Relaxed structures: Y2NiGe6

Films of Y2NiGe6 with (010) faces were cut to different thicknesses. Each has the bulk's composition, and bare surfaces. Indices refer to the conventional cell of the ordered crystal (Amm2). The in-plane lattice was held at the bulk's, and all atoms relaxed.

The (010) surface of Y2NiGe6 (Amm2), 4.0 Å film, relaxed in r2SCAN:
18
Lattice="21.3848 0 0 0 4.0435 0 0 0 14.9789" pbc="T T F"
Ge 1.978 0 5.772
Ge 8.903 2.022 5.88
Ni 1.021 2.022 6.277
Ge 4.366 0 6.407
Y 10.921 0 6.661
Ge 20.108 2.022 6.659
Ge 13.351 2.022 7.098
Ge 15.843 2.022 7.243
Y 7.342 0 7.304
Y 18.034 0 7.674
Ge 5.15 2.022 7.736
Ge 2.659 2.022 7.881
Y 0.228 0 8.318
Ge 9.416 2.022 8.32
Ge 15.058 0 8.572
Ni 11.713 2.022 8.702
Ge 19.596 2.022 9.099
Ge 12.67 0 9.207

The (010) surface of Y2NiGe6 (Amm2), 4.0 Å film, relaxed in PBEsol:
18
Lattice="21.1793 0 0 0 4.0029 0 0 0 14.9789" pbc="T T F"
Ge 2.005 0 5.686
Ge 8.797 2.001 5.974
Ni 0.995 2.001 6.187
Ge 4.366 0 6.426
Ge 19.879 2.001 6.556
Y 10.813 0 6.788
Ge 13.212 2.001 7.153
Ge 15.706 2.001 7.155
Y 7.254 0 7.395
Y 17.844 0 7.584
Ge 2.622 2.001 7.826
Ge 5.116 2.001 7.824
Y 0.224 0 8.191
Ge 9.289 2.001 8.423
Ge 14.956 0 8.553
Ni 11.584 2.001 8.792
Ge 19.387 2.001 9.005
Ge 12.595 0 9.293

The (010) surface of Y2NiGe6 (Amm2), 5.9 Å film, relaxed in r2SCAN:
27
Lattice="21.3848 0 0 0 4.0435 0 0 0 16.9577" pbc="T T F"
Ge 1.775 0 5.846
Ge 20.272 2.022 6.274
Ge 8.634 2.022 6.37
Ge 13.272 2.022 6.381
Y 10.919 0 6.503
Y 18.01 0 6.55
Ni 1.174 2.022 6.571
Ge 15.723 2.022 6.688
Ge 4.085 0 7.103
Y 7.517 0 8.479
Ge 13.291 0 8.479
Ge 15.724 0 8.479
Y 21.319 0 8.479
Ge 2.421 2.022 8.479
Ge 5.218 2.022 8.479
Ge 9.868 2.022 8.479
Ni 12.148 2.022 8.479
Ge 19.033 2.022 8.479
Ge 4.085 0 9.855
Ge 15.723 2.022 10.269
Y 18.01 0 10.407
Ni 1.174 2.022 10.387
Y 10.919 0 10.454
Ge 8.634 2.022 10.588
Ge 13.272 2.022 10.576
Ge 20.272 2.022 10.684
Ge 1.775 0 11.111

The (010) surface of Y2NiGe6 (Amm2), 5.9 Å film, relaxed in PBEsol:
27
Lattice="21.1793 0 0 0 4.0029 0 0 0 16.9577" pbc="T T F"
Ge 1.752 0 5.809
Ge 20.08 2.001 6.277
Ge 8.509 2.001 6.359
Ge 13.131 2.001 6.383
Y 10.8 0 6.535
Y 17.86 0 6.552
Ni 1.17 2.001 6.586
Ge 15.593 2.001 6.709
Ge 4.042 0 7.104
Y 7.426 0 8.479
Ge 13.172 0 8.479
Ge 15.607 0 8.479
Y 21.127 0 8.479
Ge 2.431 2.001 8.479
Ge 5.231 2.001 8.479
Ge 9.736 2.001 8.479
Ni 12.009 2.001 8.479
Ge 18.827 2.001 8.479
Ge 4.042 0 9.854
Ge 15.593 2.001 10.249
Y 10.8 0 10.423
Y 17.86 0 10.406
Ni 1.17 2.001 10.371
Ge 8.509 2.001 10.598
Ge 13.131 2.001 10.575
Ge 20.08 2.001 10.681
Ge 1.752 0 11.148

The (010) surface of Y2NiGe6 (Amm2), 7.9 Å film, relaxed in r2SCAN:
36
Lattice="21.3848 0 0 0 4.0435 0 0 0 18.9366" pbc="T T F"
Ge 2.15 0 6.024
Ge 20.084 2.022 6.255
Ni 1.048 2.022 6.413
Ge 8.635 2.022 6.405
Y 17.873 0 6.577
Ge 13.134 2.022 6.597
Y 10.822 0 6.665
Ge 4.474 0 6.845
Ge 15.626 2.022 6.803
Ge 2.573 2.022 8.106
Y 7.309 0 8.317
Y 21.34 0 8.256
Ge 5.103 2.022 8.318
Ge 13.201 0 8.473
Ge 15.658 0 8.512
Ge 18.865 2.022 8.468
Ge 9.772 2.022 8.576
Ni 12.073 2.022 8.831
Ni 1.381 2.022 10.105
Ge 4.965 0 10.424
Ge 20.464 2.022 10.361
Ge 2.509 0 10.463
Ge 8.173 2.022 10.469
Y 18.002 0 10.62
Ge 15.795 2.022 10.618
Y 10.647 0 10.681
Ge 13.266 2.022 10.831
Ge 15.166 0 12.091
Ge 4.933 2.022 12.134
Y 0.13 0 12.272
Ge 2.442 2.022 12.34
Y 7.181 0 12.359
Ni 11.74 2.022 12.524
Ge 19.328 2.022 12.531
Ge 9.391 2.022 12.681
Ge 12.843 0 12.913

The (010) surface of Y2NiGe6 (Amm2), 7.9 Å film, relaxed in PBEsol:
36
Lattice="21.1793 0 0 0 4.0029 0 0 0 18.9366" pbc="T T F"
Ge 2.15 0 6.064
Ge 19.886 2.001 6.262
Ge 8.516 2.001 6.397
Ni 1.034 2.001 6.466
Y 17.705 0 6.556
Ge 12.992 2.001 6.597
Y 10.712 0 6.704
Ge 15.485 2.001 6.785
Ge 4.467 0 6.93
Ge 2.585 2.001 8.147
Y 7.264 0 8.332
Y 21.121 0 8.276
Ge 13.076 0 8.482
Ge 15.537 0 8.515
Ge 5.105 2.001 8.482
Ge 18.617 2.001 8.458
Ge 9.639 2.001 8.58
Ni 11.93 2.001 8.828
Ni 1.34 2.001 10.109
Ge 4.948 0 10.422
Ge 20.229 2.001 10.357
Ge 2.487 0 10.455
Ge 8.028 2.001 10.478
Ge 15.695 2.001 10.455
Y 17.854 0 10.604
Y 10.531 0 10.661
Ge 13.175 2.001 10.79
Ge 15.057 0 12.007
Y 0.122 0 12.233
Ge 4.896 2.001 12.151
Ge 2.403 2.001 12.34
Y 7.115 0 12.381
Ni 11.624 2.001 12.471
Ge 19.106 2.001 12.54
Ge 9.296 2.001 12.674
Ge 12.74 0 12.873
